HgZnSTe (Cm)

HgZnSTe was derived from HgZnSSe (Cm; itself made from ZnSe by substitution) by replacing Se by Te.

The geometry is from HSE06 (VASP, 450 eV cutoff) under symmetry constraints. Values from r2SCAN (VASP) and the machine-learned potential PET-MAD-S 1.6+D3(BJ) follow a separate relaxation.

Computing times, on virtual CPUs of a shared Intel Xeon server
Method | k-points | One run
HSE06 (VASP) | 4×2×4 | 6.7 min on 16 CPUs
r2SCAN (VASP) | 7×4×7 | 4.1 min on 12 CPUs
mBJ (VASP) | 7×4×7 | 4.2 min on 2 CPUs
CAM-B3LYP (VASP) | 4×3×4 | 8.9 min on 16 CPUs
PET-MAD-S 1.6+D3(BJ) | n/a | under 1 s on 1 CPU
One run is the wall time to compute the 8-atom cell from scratch, at fixed geometry with those k-points, plus any analysis of its bands, orbitals and charges, which differs between methods. Semilocal runs correct the energies, forces and stresses of HSE06 (VASP) for a coarse k-mesh, and a single run's time leaves them out.

Spin-orbit coupling is left out of the properties listed below, though the crystal holds Hg and Te. The formation energy's elemental references include the S8 molecule. The HSE06 k-mesh is coarse, which can put its gap about 0.05 eV off.

The crystal is monoclinic (Cm). Its primitive cell in POSCAR format:
HgZnSTe
1.0
0 4.2646 0
-3.4984 0 6.477
7.9183 -2.1323 -0.0692
S Zn Te Hg
2 2 2 2
Direct
0.9235 0.2748 0.8471
0.1911 0.8705 0.3822
0.7489 0.0682 0.4978
0.0151 0.6567 0.0303
0.6823 0.3381 0.3647
0.4521 0.762 0.9042
0.4832 0.1731 0.9664
0.2537 0.6067 0.5075

Method | Band gap (eV) | Formation energy (eV/atom) | Volume per atom (Å³) | Bulk modulus (GPa)
HSE06 | 0.75 | −0.431 | 27.21 | n/a
r2SCAN | 0.33 | −0.399 | 27.02 | n/a
PET-MAD-S 1.6+D3(BJ) | n/a | −0.440 | 26.52 | 53

In HSE06 the gap is direct; the valence edge is mainly Te p. CAM-B3LYP typically makes a semiconductor's gap 2.5 eV too wide. The hybrid CAM-B3LYP in the program VASP disagrees on the band gap, giving 2.98 eV. LDA in the program GPAW disagrees on the band gap, giving 0.00 eV.

At 0 K, PBEsol in the program VASP finds a vibration that is very soft or unstable.